Relaxed structures from a DFT study of interstitial P in ZnO (P63mc)

They can include metastable forms and reference structures, such as a clean host or a free molecule. Learned potentials proposed many of the starting structures, and made any amorphous part.

A periodic cell (O36PZn36, charge +1), relaxed in r2SCAN:
73
Lattice="9.7064 0 0 4.8532 8.406 0 0 0 10.4233" pbc="T T T"
Zn 3.211 1.826 0.08
Zn 9.67 1.849 0.051
Zn 4.834 4.656 0.082
Zn 11.27 4.68 0.078
O 6.471 1.761 1.887
O 8.18 4.701 1.883
O 6.577 7.539 1.855
O 12.869 7.486 1.862
O 9.688 1.845 2.017
O 11.382 4.651 2.05
O 9.694 7.473 1.964
O 3.252 1.919 2.051
O 4.952 4.699 2.127
Zn 4.864 6.724 2.297
Zn 6.65 3.602 2.353
Zn 1.625 0.94 2.63
Zn 4.847 0.918 2.604
Zn 8.076 0.882 2.648
Zn 9.733 3.722 2.616
Zn 8.091 6.534 2.584
Zn 11.308 6.543 2.579
Zn 3.294 3.762 2.66
O 5.036 7.026 4.208
O 6.882 3.605 4.315
Zn 5.755 5.152 4.362
O 11.287 6.572 4.536
O 8.084 0.863 4.612
O 4.873 0.963 4.579
O 1.693 1.056 4.591
O 9.82 3.708 4.582
O 8.054 6.504 4.583
O 3.247 3.725 4.848
Zn 9.693 1.831 5.182
Zn 6.506 1.883 5.176
Zn 13.015 7.355 5.208
Zn 9.706 7.5 5.175
Zn 6.552 7.638 5.248
Zn 3.303 1.809 5.325
Zn 8.265 4.636 5.256
Zn 11.227 4.788 5.325
P 4.094 4.896 5.728
O 6.379 1.875 7.149
O 9.659 7.454 7.145
O 9.654 1.853 7.16
O 7.978 4.633 7.191
O 6.375 7.409 7.191
O 12.88 7.497 7.237
O 3.156 1.802 7.272
O 4.574 4.495 7.279
O 11.181 4.628 7.289
Zn 1.51 0.887 7.833
Zn 4.808 0.891 7.83
Zn 8.018 0.963 7.758
Zn 6.382 3.692 7.819
Zn 8.053 6.521 7.76
Zn 11.268 6.527 7.818
Zn 9.575 3.671 7.871
Zn 4.747 6.575 7.896
Zn 2.927 3.569 8.049
O 8.083 0.956 9.731
O 8.088 6.534 9.716
O 4.806 0.921 9.791
O 1.588 0.962 9.792
O 6.419 3.74 9.792
O 9.695 3.707 9.825
O 4.836 6.512 9.839
O 11.277 6.51 9.789
O 3.206 3.725 9.95
Zn 6.45 1.826 10.348
Zn 8.081 4.685 10.343
Zn 6.504 7.49 10.332
Zn 12.872 7.503 10.331
Zn 9.677 7.463 10.422

A periodic cell (O36PZn36, atomic moments summing to 0.6 μB), relaxed in r2SCAN:
73
Lattice="9.7064 0 0 4.8532 8.406 0 0 0 10.4233" pbc="T T T"
Zn 9.773 1.896 0.001
Zn 4.733 4.7 0.042
Zn 8.152 4.712 0.001
Zn 12.908 7.349 0.045
O 3.216 1.87 1.949
O 6.49 1.871 1.865
O 9.766 1.889 1.95
O 8.148 4.696 1.949
O 11.317 4.655 1.941
O 9.707 7.439 1.947
O 4.785 4.682 1.987
O 6.444 7.443 1.958
O 12.923 7.391 1.99
Zn 8.127 0.901 2.38
Zn 6.471 3.775 2.383
Zn 4.861 0.928 2.458
Zn 1.629 0.901 2.593
Zn 3.203 3.717 2.62
Zn 9.714 3.729 2.615
Zn 8.079 6.547 2.598
Zn 11.295 6.501 2.623
Zn 4.843 6.524 2.656
O 4.863 0.93 4.426
O 8.212 0.883 4.353
O 6.502 3.844 4.35
O 1.658 0.903 4.551
O 3.243 3.722 4.587
O 9.718 3.728 4.579
O 4.842 6.516 4.617
O 11.321 6.536 4.59
O 8.099 6.566 4.556
Zn 6.614 1.926 4.734
Zn 9.739 1.839 5.137
Zn 8.088 4.687 5.136
Zn 3.284 1.835 5.169
Zn 4.902 4.617 5.175
Zn 11.336 4.667 5.212
Zn 6.47 7.456 5.191
Zn 9.713 7.519 5.171
Zn 12.932 7.513 5.169
P 6.188 1.757 6.887
O 3.07 1.834 7.132
O 9.732 1.829 7.105
O 8.073 4.71 7.106
O 9.608 7.365 7.139
O 4.82 4.646 7.168
O 11.291 4.65 7.177
O 6.396 7.423 7.168
O 12.892 7.467 7.159
Zn 9.642 3.694 7.733
Zn 1.557 0.867 7.803
Zn 3.192 3.68 7.764
Zn 4.77 6.5 7.768
Zn 8.014 6.521 7.796
Zn 11.258 6.523 7.767
Zn 4.524 0.753 7.921
Zn 8.428 0.734 8.031
Zn 6.47 4.135 8.037
O 7.165 2.256 8.063
O 3.2 3.72 9.744
O 9.684 3.718 9.72
O 4.828 6.523 9.738
O 11.296 6.506 9.745
O 1.628 0.9 9.767
O 4.822 0.911 9.843
O 8.069 6.56 9.762
O 8.194 0.818 9.973
O 6.428 3.881 9.974
Zn 6.519 1.891 10.246
Zn 3.21 1.879 10.418
Zn 11.291 4.644 10.391
Zn 6.433 7.445 10.415
Zn 9.707 7.438 10.416

A periodic cell (O36PZn36, charge -1), relaxed in r2SCAN:
73
Lattice="9.7064 0 0 4.8532 8.406 0 0 0 10.4233" pbc="T T T"
Zn 9.794 1.878 0.018
Zn 4.707 4.701 0.004
Zn 12.897 7.309 0.061
O 6.501 1.872 1.8
O 3.236 1.871 1.944
O 11.299 4.642 1.941
O 8.132 4.691 1.935
O 9.775 1.882 1.97
O 4.772 4.684 1.955
O 6.452 7.443 1.958
O 9.706 7.435 1.953
O 12.91 7.379 2.006
Zn 4.894 0.934 2.445
Zn 8.115 0.902 2.375
Zn 6.453 3.754 2.365
Zn 1.651 0.903 2.587
Zn 3.199 3.719 2.618
Zn 9.688 3.724 2.62
Zn 4.846 6.519 2.643
Zn 8.079 6.534 2.604
Zn 11.286 6.483 2.633
O 8.194 0.89 4.346
O 6.476 3.836 4.316
O 4.878 0.942 4.407
O 1.669 0.903 4.542
O 3.221 3.725 4.578
O 9.69 3.725 4.583
O 4.84 6.532 4.597
O 11.309 6.516 4.596
O 8.103 6.564 4.561
Zn 6.607 1.915 4.858
Zn 9.735 1.824 5.131
Zn 3.299 1.839 5.164
Zn 4.894 4.62 5.184
Zn 11.314 4.649 5.242
Zn 8.045 4.675 5.152
Zn 6.47 7.456 5.194
Zn 9.72 7.54 5.182
Zn 12.919 7.517 5.165
P 6.222 2.01 7.018
O 3.137 1.813 7.124
O 9.796 1.791 7.089
O 8.019 4.726 7.119
O 4.656 4.806 7.133
O 9.613 7.36 7.143
O 12.846 7.487 7.144
O 11.224 4.601 7.201
O 6.412 7.438 7.169
Zn 9.544 3.637 7.741
Zn 3.179 3.668 7.75
Zn 1.627 0.876 7.812
Zn 8.02 6.525 7.81
Zn 11.257 6.484 7.755
Zn 4.756 6.592 7.781
Zn 4.673 0.766 7.881
Zn 6.329 4.122 7.94
Zn 8.47 0.702 8.045
O 7.385 2.256 8.179
O 3.173 3.709 9.74
O 9.661 3.695 9.733
O 4.838 6.538 9.748
O 11.293 6.479 9.742
O 1.661 0.903 9.779
O 4.858 0.894 9.846
O 8.079 6.551 9.776
O 6.388 3.909 9.911
O 8.251 0.759 10.024
Zn 6.575 1.9 10.165
Zn 3.263 1.873 10.407
Zn 11.263 4.621 10.386
Zn 8.111 4.685 10.402
Zn 6.447 7.445 10.414
Zn 9.717 7.433 10.417

A periodic cell (O36PZn36, charge +4, atomic moments summing to 0.6 μB), relaxed in r2SCAN:
73
Lattice="9.7064 0 0 4.8532 8.406 0 0 0 10.4233" pbc="T T T"
Zn 8.096 4.734 0.001
Zn 4.584 1.162 1.53
O 9.771 1.977 1.905
O 6.41 1.827 2.003
O 8.058 4.745 1.985
O 12.966 7.491 1.951
O 6.506 7.558 1.97
O 9.761 7.643 2.013
O 4.505 4.493 2.118
O 11.655 4.538 2.095
O 3.153 2.335 2.171
Zn 8.237 0.979 2.461
Zn 11.38 6.513 2.486
Zn 1.559 0.976 2.635
Zn 6.539 3.688 2.628
Zn 9.601 3.758 2.623
Zn 8.123 6.623 2.621
Zn 4.89 6.679 2.617
P 3.216 3.802 2.651
Zn 5.97 0.388 3.485
O 3.194 3.844 4.206
O 7.916 0.984 4.472
O 9.685 3.812 4.546
O 4.805 6.61 4.543
O 11.255 6.723 4.475
O 1.569 1.023 4.577
O 6.444 3.8 4.556
O 8.061 6.607 4.576
O 4.887 1 4.923
Zn 9.61 1.932 5.16
Zn 4.937 4.811 5.22
Zn 8.063 4.751 5.221
Zn 11.188 4.861 5.179
Zn 6.44 7.531 5.198
Zn 3.183 1.836 5.258
Zn 12.936 7.545 5.258
Zn 9.584 7.443 5.418
Zn 6.515 2.085 5.467
O 9.639 1.934 7.112
O 4.851 4.717 7.141
O 11.292 4.741 7.1
O 6.443 7.483 7.149
O 8.054 4.716 7.178
O 12.932 7.503 7.201
O 3.196 1.923 7.252
O 9.691 7.489 7.348
O 6.481 1.953 7.389
Zn 1.492 0.93 7.686
Zn 4.862 0.971 7.744
Zn 3.209 3.857 7.679
Zn 8.111 0.949 7.838
Zn 9.67 3.787 7.766
Zn 4.847 6.578 7.831
Zn 8.02 6.558 7.841
Zn 6.457 3.852 7.898
Zn 11.343 6.567 7.85
O 1.557 0.929 9.694
Zn 3.128 1.943 9.749
O 3.233 3.824 9.701
O 8.131 0.943 9.812
O 9.696 3.796 9.768
O 4.872 6.54 9.819
O 8.068 6.58 9.809
O 6.45 3.806 9.89
O 11.358 6.537 9.853
O 4.823 1.001 9.957
Zn 6.59 1.941 10.305
Zn 9.73 1.932 10.347
Zn 11.317 4.663 10.293
Zn 9.711 7.412 10.305
Zn 4.819 4.702 10.36
Zn 6.47 7.515 10.409
Zn 12.982 7.495 10.39

A periodic cell (O70PZn70, charge -1), relaxed in r2SCAN:
141
Lattice="9.7064 5.604 -5.2116 3.2355 11.208 5.2116 11.3242 -2.802 5.2116" pbc="T T T"
O 8.042 4.591 -3.263
O 11.432 4.589 -3.241
P 9.964 7.599 -3.018
Zn 8.021 6.5 -2.753
Zn 6.438 3.713 -2.576
Zn 9.735 3.806 -2.64
Zn 11.619 6.33 -2.31
O 9.725 3.779 -0.66
O 8.128 6.56 -0.705
O 12.982 3.732 -0.645
O 16.197 3.733 -0.636
O 6.467 3.754 -0.604
O 14.634 6.526 -0.574
O 12.961 9.349 -0.594
O 11.353 12.21 -0.572
O 11.455 6.463 -0.341
O 9.711 9.483 -0.341
Zn 9.672 1.908 -0.087
Zn 9.774 7.506 -0.085
Zn 6.435 1.883 0.028
Zn 12.991 1.866 -0.047
Zn 4.808 4.642 0.021
Zn 8.099 4.712 -0.034
Zn 14.584 4.658 0.03
Zn 17.823 4.672 -0.021
Zn 6.513 7.459 -0.033
Zn 16.237 7.494 0.021
Zn 14.579 10.282 0.008
Zn 12.993 13.114 0.022
Zn 3.063 1.829 0.122
Zn 11.359 4.564 0.097
Zn 13.049 7.507 0.064
Zn 8.022 10.347 0.103
Zn 11.409 10.347 0.064
O 1.09 2.496 0.873
O 9.668 1.929 1.873
O 13.008 1.886 1.911
O 17.704 4.668 1.948
O 9.73 7.483 1.942
O 4.911 -0.949 1.971
O 6.541 1.888 1.997
O 16.161 1.858 1.994
O 14.533 4.648 1.999
O 4.824 4.653 2.002
O 8.086 4.692 1.95
O 6.489 7.457 1.952
O 12.995 7.492 2.041
O 16.213 7.474 1.997
O 19.403 7.589 1.966
O 11.369 10.309 2.042
O 14.58 10.284 1.992
O 17.786 10.301 1.965
O 16.208 13.036 1.967
O 9.675 13.061 2
O 12.964 13.105 1.998
O 3.393 1.808 2.104
O 11.34 4.615 2.056
O 1.643 4.831 2.106
O 8.05 10.31 2.061
Zn 11.323 1.035 2.381
Zn 11.345 6.526 2.544
Zn 9.71 9.358 2.544
Zn 8.147 0.943 2.606
Zn 3.173 3.699 2.615
Zn 9.675 3.747 2.623
Zn 16.141 3.717 2.636
Zn 6.469 3.759 2.592
Zn 4.874 6.522 2.595
Zn 14.601 6.514 2.596
Zn 17.868 6.525 2.574
Zn 8.126 6.558 2.574
Zn 6.464 9.304 2.627
Zn 16.197 9.341 2.603
Zn 12.966 9.353 2.636
Zn 19.422 9.431 2.595
Zn 11.325 12.188 2.596
Zn 14.573 12.156 2.603
Zn 17.849 12.157 2.574
Zn 16.273 14.887 2.593
Zn 4.994 0.898 2.655
Zn 14.547 0.924 2.668
Zn 12.953 3.691 2.693
Zn 8.057 12.171 2.693
Zn 21.001 6.874 2.899
O 11.23 1.087 4.304
O 4.939 11.977 4.308
O 9.698 -1.874 4.472
O 11.338 6.528 4.545
O 9.707 9.353 4.545
O 17.84 12.165 4.538
Zn 11.378 -0.905 4.567
O 8.115 0.937 4.58
O 14.522 0.91 4.622
O 6.481 3.746 4.58
O 16.194 3.72 4.607
O 9.694 3.771 4.589
O 4.869 6.538 4.582
O 8.114 6.549 4.557
O 14.568 6.493 4.57
O 17.844 6.532 4.553
O 6.498 9.305 4.592
O 12.946 9.341 4.616
O 16.199 9.333 4.586
O 3.253 9.359 4.582
O 19.432 9.368 4.568
O 11.29 12.17 4.569
O 14.566 12.161 4.586
O 21.04 12.157 4.578
O 12.95 3.669 4.656
O 8.033 12.179 4.655
Zn 16.196 7.42 5.127
Zn 9.731 1.891 5.208
Zn 14.56 4.63 5.241
Zn 8.087 4.695 5.203
Zn 11.342 4.664 5.199
Zn 12.955 7.44 5.167
Zn 6.495 7.452 5.207
Zn 9.74 7.489 5.161
Zn 4.891 10.277 5.214
Zn 8.095 10.289 5.197
Zn 11.304 10.3 5.167
Zn 14.57 10.278 5.173
Zn 17.82 10.313 5.163
Zn 21.034 10.298 5.244
Zn 19.436 13.089 5.239
Zn 22.666 13.098 5.192
Zn 12.824 1.737 5.333
O 16.212 7.406 7.087
O 9.74 7.488 7.144
O 12.967 7.459 7.15
O 11.327 10.3 7.15
O 17.845 10.318 7.122
O 11.342 4.723 7.184
O 14.614 4.718 7.21
O 14.584 10.287 7.168
Zn 16.264 9.286 7.596
Zn 12.925 9.328 7.691
Zn 11.341 6.574 7.82
Zn 14.597 6.581 7.821
Zn 9.747 9.332 7.818
Zn 12.983 3.87 7.868

A periodic cell (O70PZn70, charge +1), relaxed in r2SCAN:
141
Lattice="9.7064 5.604 -5.2116 3.2355 11.208 5.2116 11.3242 -2.802 5.2116" pbc="T T T"
P 9.772 6.683 -3.49
O 7.907 4.526 -3.296
O 10.797 5.338 -3.328
O 10.644 7.842 -2.84
Zn 6.337 3.636 -2.6
Zn 9.556 3.783 -2.585
Zn 7.853 6.376 -2.424
Zn 12.069 6.594 -2.189
O 1.79 0.967 -0.834
O 12.947 3.754 -0.651
O 6.48 3.736 -0.63
O 16.152 3.74 -0.649
O 9.721 3.769 -0.643
O 14.605 6.548 -0.613
O 12.969 9.339 -0.637
O 11.356 12.163 -0.612
O 8.053 6.521 -0.48
O 9.729 9.367 -0.543
O 11.462 6.515 -0.403
Zn 3.308 1.873 -0.012
Zn 6.53 1.872 0.001
Zn 9.737 1.887 -0.014
Zn 12.962 1.858 0.006
Zn 17.806 4.629 0.009
Zn 4.87 4.674 0.008
Zn 14.582 4.689 0.035
Zn 9.741 7.459 -0.039
Zn 16.247 7.479 0.02
Zn 8.084 10.272 0.037
Zn 11.374 10.297 0.023
Zn 14.577 10.299 0.003
Zn 12.956 13.135 -0.006
Zn 8.084 4.633 0.07
Zn 11.328 4.622 0.076
Zn 6.438 7.491 0.083
Zn 13.083 7.554 0.162
O 3.604 1.909 1.938
O 9.707 13.014 1.945
O 16.195 13.07 1.95
O 4.906 -0.908 1.963
O 6.657 1.915 1.969
O 9.77 1.894 1.953
O 12.973 1.886 1.959
O 16.135 1.873 1.958
O 17.74 4.63 1.985
O 4.919 4.708 1.983
O 8.137 4.678 2.027
O 11.347 4.655 2.027
O 14.546 4.679 1.987
O 1.729 4.8 1.983
O 19.471 7.413 1.992
O 9.748 7.482 1.958
O 16.231 7.457 1.993
O 17.808 10.245 1.959
O 8.087 10.256 2.007
O 11.37 10.3 1.995
O 14.582 10.292 1.984
O 12.999 13.164 1.976
O 6.486 7.497 2.052
O 13 7.498 2.091
Zn 5.149 0.929 2.636
Zn 8.215 0.923 2.633
Zn 14.553 0.918 2.613
Zn 11.367 0.958 2.566
Zn 12.958 3.729 2.646
Zn 16.125 3.713 2.635
Zn 3.291 3.778 2.584
Zn 6.509 3.762 2.628
Zn 11.346 6.541 2.596
Zn 14.623 6.526 2.639
Zn 17.84 6.486 2.622
Zn 4.863 6.556 2.629
Zn 8.133 6.562 2.584
Zn 9.74 9.348 2.568
Zn 16.186 9.326 2.602
Zn 19.425 9.313 2.577
Zn 8.093 12.123 2.601
Zn 17.836 12.096 2.562
Zn 11.366 12.187 2.566
Zn 14.57 12.159 2.598
Zn 9.734 3.732 2.652
Zn 21.147 6.779 2.724
Zn 6.475 9.357 2.662
Zn 12.969 9.382 2.659
Zn 16.519 14.775 2.692
O 9.576 -1.927 4.372
O 11.36 0.915 4.539
O 19.427 9.307 4.547
O 20.978 12.109 4.537
O 11.377 12.176 4.537
O 17.791 12.163 4.528
O 8.128 0.905 4.602
O 14.585 0.941 4.584
O 6.476 3.733 4.602
O 9.717 3.698 4.62
O 12.955 3.717 4.606
O 16.184 3.74 4.601
O 8.103 6.543 4.578
O 11.325 6.519 4.573
O 14.589 6.516 4.597
O 17.82 6.52 4.589
O 4.851 6.559 4.607
O 9.72 9.343 4.553
O 12.964 9.346 4.625
O 16.196 9.336 4.581
O 3.226 9.4 4.586
O 8.165 12.148 4.569
O 14.585 12.158 4.57
O 6.448 9.38 4.67
Zn 11.319 -1.023 4.791
Zn 11.327 10.314 5.141
Zn 17.834 10.29 5.129
Zn 4.829 10.383 5.093
Zn 9.753 1.826 5.226
Zn 12.961 1.841 5.237
Zn 8.103 4.672 5.187
Zn 11.335 4.659 5.207
Zn 14.559 4.656 5.239
Zn 12.955 7.442 5.158
Zn 6.487 7.476 5.17
Zn 9.728 7.481 5.183
Zn 16.203 7.458 5.187
Zn 8.124 10.293 5.178
Zn 14.591 10.291 5.194
Zn 21.029 10.257 5.189
Zn 19.405 13.079 5.2
Zn 22.569 13.084 5.16
O 12.936 7.424 7.131
O 11.318 10.317 7.112
O 17.871 10.308 7.1
O 11.323 4.661 7.181
O 14.605 4.719 7.207
O 9.704 7.488 7.16
O 16.203 7.459 7.164
O 14.579 10.28 7.181
Zn 12.915 9.307 7.634
Zn 16.264 9.353 7.637
Zn 12.98 3.84 7.834
Zn 11.314 6.531 7.785
Zn 14.57 6.583 7.808
Zn 9.797 9.333 7.809

A periodic cell (O70PZn70, charge +3), relaxed in r2SCAN:
141
Lattice="9.7064 5.604 -5.2116 3.2355 11.208 5.2116 11.3242 -2.802 5.2116" pbc="T T T"
O 8.131 4.693 -3.26
O 11.324 4.652 -3.27
O 9.691 7.478 -3.271
Zn 6.496 3.752 -3.152
Zn 9.734 3.732 -2.615
Zn 11.232 6.485 -2.599
Zn 8.099 6.562 -2.614
Zn 6.453 1.672 -0.853
Zn 4.675 4.753 -0.847
O 12.937 3.766 -0.673
O 9.735 9.315 -0.678
O 1.635 0.942 -0.636
O 9.69 3.744 -0.642
O 16.173 3.766 -0.588
O 8.089 6.517 -0.642
O 11.316 6.53 -0.628
O 14.559 6.565 -0.614
O 12.969 9.322 -0.62
O 11.35 12.122 -0.589
O 16.239 9.374 -0.341
O 6.381 3.685 -0.133
Zn 17.827 4.716 -0.059
Zn 12.998 13.08 -0.06
Zn 3.261 1.875 0.001
Zn 9.716 1.894 0.007
Zn 12.882 1.913 -0.034
Zn 11.329 4.675 0.005
Zn 14.525 4.69 -0.003
Zn 6.501 7.468 0.006
Zn 9.715 7.47 0.005
Zn 12.913 7.455 0.04
Zn 8.104 10.193 -0.044
Zn 11.329 10.231 -0.009
Zn 8.188 4.725 0.08
Zn 16.158 7.447 0.086
Zn 14.528 10.267 0.086
P 5.409 3.113 1.07
O 12.846 1.92 1.937
O 17.847 4.713 1.917
O 8.087 10.16 1.929
O 13.008 13.1 1.916
O 4.871 -0.91 1.952
O 3.142 1.809 2.017
O 9.664 1.928 1.974
O 6.356 2.215 2.017
O 5.091 4.384 2.012
O 1.651 4.67 1.952
O 11.365 4.701 1.969
O 14.529 4.708 1.963
O 8.24 4.757 2.033
O 6.503 7.403 1.972
O 9.755 7.491 1.969
O 12.944 7.473 1.996
O 16.173 7.459 2.036
O 19.424 7.494 1.987
O 11.343 10.226 1.958
O 14.546 10.277 2.035
O 16.202 13.072 1.988
O 16.139 1.895 2.165
O 17.83 10.294 2.153
O 9.711 13.03 2.164
Zn 14.372 0.86 2.431
Zn 7.931 12.011 2.427
Zn 16.199 3.928 2.499
Zn 11.505 12.063 2.489
Zn 11.27 0.935 2.598
Zn 8.114 0.961 2.59
Zn 12.947 3.756 2.625
Zn 4.892 6.549 2.591
Zn 11.338 6.546 2.645
Zn 21.037 6.533 2.559
Zn 17.815 6.56 2.616
Zn 6.448 9.291 2.597
Zn 9.727 9.334 2.623
Zn 16.168 9.334 2.63
Zn 14.589 12.146 2.62
Zn 16.176 14.948 2.563
Zn 4.702 0.859 2.684
Zn 3.106 3.641 2.674
Zn 9.834 3.759 2.681
Zn 8.174 6.635 2.681
Zn 14.54 6.559 2.656
Zn 12.95 9.311 2.656
Zn 19.456 9.323 2.683
Zn 17.804 12.188 2.684
Zn 6.9 3.985 3.076
O 14.419 0.907 4.424
O 7.998 12.026 4.418
O 9.705 -1.848 4.541
O 8.046 0.989 4.535
O 16.196 3.812 4.511
O 4.882 6.471 4.534
O 3.253 9.327 4.541
O 11.4 12.12 4.504
O 11.268 0.944 4.573
O 12.939 3.746 4.599
O 9.722 3.764 4.645
O 8.122 6.535 4.645
O 11.317 6.533 4.618
O 14.542 6.533 4.628
O 17.785 6.515 4.582
O 6.453 9.283 4.571
O 9.715 9.331 4.598
O 12.931 9.322 4.628
O 16.147 9.322 4.596
O 14.536 12.143 4.586
O 19.436 9.308 4.668
O 17.781 12.176 4.669
O 21.015 12.131 4.793
Zn 17.769 10.257 5.133
Zn 22.731 13.123 5.145
Zn 11.337 -0.928 5.177
Zn 9.679 1.888 5.227
Zn 12.88 1.875 5.182
Zn 14.555 4.672 5.212
Zn 6.476 7.436 5.229
Zn 16.176 7.458 5.214
Zn 8.065 10.212 5.182
Zn 21.056 10.196 5.234
Zn 4.866 10.28 5.178
Zn 11.325 10.268 5.209
Zn 14.547 10.277 5.215
Zn 19.359 13.136 5.236
Zn 11.352 4.689 5.288
Zn 9.739 7.485 5.288
Zn 12.926 7.459 5.257
Zn 8.205 4.736 5.428
O 17.726 10.233 7.101
O 14.597 4.599 7.189
O 16.176 7.44 7.192
O 12.913 7.454 7.248
O 11.282 10.341 7.186
O 14.533 10.286 7.193
O 11.35 4.686 7.276
O 9.734 7.484 7.276
Zn 12.96 3.717 7.843
Zn 14.557 6.506 7.777
Zn 16.121 9.306 7.815
Zn 9.702 9.363 7.843
Zn 12.912 9.352 7.777
Zn 11.321 6.534 7.943

A periodic cell (O70PZn70, charge +5), relaxed in r2SCAN:
141
Lattice="9.7064 5.604 -5.2116 3.2355 11.208 5.2116 11.3242 -2.802 5.2116" pbc="T T T"
O 8.186 4.753 -3.308
O 9.709 7.51 -3.251
O 11.321 4.716 -3.246
Zn 6.697 3.752 -2.759
Zn 9.745 3.745 -2.62
Zn 8.091 6.606 -2.628
Zn 11.275 6.562 -2.549
Zn 4.46 3.045 -1.808
O 6.342 3.727 -0.755
O 12.946 3.804 -0.706
O 8.048 6.525 -0.658
O 9.74 9.303 -0.654
O 1.608 0.959 -0.638
O 9.682 3.742 -0.619
O 16.168 3.758 -0.625
O 11.305 6.52 -0.563
O 14.569 6.533 -0.56
O 12.951 9.342 -0.631
O 11.354 12.119 -0.639
O 14.591 12.173 -0.533
O 3.325 3.725 -0.429
Zn 9.668 1.851 -0.059
Zn 11.309 4.654 -0.126
Zn 14.56 4.674 -0.085
Zn 8.111 10.196 -0.069
Zn 6.482 1.862 0.017
Zn 8.035 4.668 -0.044
Zn 17.817 4.698 -0.039
Zn 6.483 7.491 0.031
Zn 9.662 7.455 0.004
Zn 12.927 7.492 -0.022
Zn 16.213 7.468 -0.005
Zn 11.334 10.251 -0.002
Zn 14.571 10.263 -0.034
Zn 12.934 13.101 -0.011
Zn 3.147 1.787 0.184
Zn 4.907 4.792 0.209
Zn 14.28 1.129 1.545
O 4.915 -0.85 1.925
O 9.697 1.903 1.918
O 17.723 4.637 1.942
O 8.1 4.689 1.936
O 8.085 10.156 1.921
O 14.567 10.224 1.95
O 16.133 1.774 1.97
O 6.469 1.907 1.967
O 9.698 7.397 1.986
O 12.936 7.448 1.964
O 16.183 7.422 1.97
O 6.456 7.463 1.998
O 19.417 7.455 1.973
O 11.305 10.254 1.97
O 17.831 10.251 2.023
O 9.677 13.089 1.957
O 12.889 13.102 1.967
O 3.227 1.865 2.101
O 12.845 2.292 2.137
O 14.231 4.439 2.095
O 11.668 4.52 2.119
O 4.886 4.714 2.116
O 16.19 13.09 2.136
Zn 8.152 11.958 2.447
Zn 14.462 12.082 2.476
Zn 17.864 12.114 2.511
Zn 16.221 15.073 2.456
Zn 8.074 0.941 2.575
Zn 11.19 0.925 2.624
Zn 9.592 3.689 2.625
Zn 3.229 3.771 2.616
P 12.931 3.764 2.629
Zn 17.808 6.508 2.599
Zn 11.332 6.62 2.643
Zn 21.068 6.568 2.592
Zn 14.554 6.655 2.624
Zn 6.448 9.313 2.643
Zn 9.722 9.277 2.596
Zn 12.931 9.345 2.585
Zn 16.183 9.309 2.571
Zn 19.47 9.309 2.598
Zn 11.308 12.111 2.584
Zn 4.883 0.981 2.67
Zn 16.266 3.611 2.66
Zn 6.505 3.749 2.659
Zn 8.053 6.539 2.661
Zn 4.851 6.592 2.714
O 12.944 3.773 4.193
O 8.032 12.291 4.449
O 9.717 -1.824 4.529
O 8.11 0.95 4.546
O 3.272 9.339 4.543
O 14.49 12.109 4.502
Zn 16.078 13.118 4.475
O 11.335 0.976 4.554
O 6.513 3.734 4.617
O 9.726 3.743 4.555
O 16.163 3.743 4.58
O 11.328 6.549 4.589
O 14.558 6.535 4.56
O 17.781 6.523 4.564
O 8.1 6.55 4.648
O 12.947 9.339 4.56
O 16.186 9.328 4.559
O 19.472 9.302 4.585
O 6.498 9.367 4.627
O 9.699 9.367 4.57
O 11.284 12.144 4.554
O 21.104 12.13 4.563
O 17.776 12.162 4.746
Zn 17.833 10.146 5.109
Zn 19.55 13.112 5.077
Zn 22.728 13.128 5.127
Zn 11.313 -0.915 5.208
Zn 12.971 1.768 5.182
Zn 9.699 1.876 5.226
Zn 8.102 4.678 5.245
Zn 11.241 4.73 5.229
Zn 14.651 4.74 5.249
Zn 9.712 7.521 5.231
Zn 12.954 7.495 5.209
Zn 16.193 7.472 5.218
Zn 4.848 10.291 5.19
Zn 11.338 10.275 5.188
Zn 14.568 10.257 5.165
Zn 21.086 10.26 5.175
Zn 8.111 10.36 5.153
Zn 6.496 7.503 5.275
O 12.96 1.911 7.118
O 14.64 10.351 7.145
O 11.364 4.668 7.153
O 14.569 4.681 7.169
O 9.746 7.489 7.232
O 12.989 7.504 7.173
O 16.22 7.526 7.187
O 11.365 10.295 7.163
O 17.848 10.422 7.195
Zn 12.97 3.739 7.83
Zn 11.399 6.546 7.785
Zn 14.601 6.569 7.791
Zn 9.743 9.387 7.775
Zn 12.998 9.378 7.764
Zn 16.217 9.385 7.823
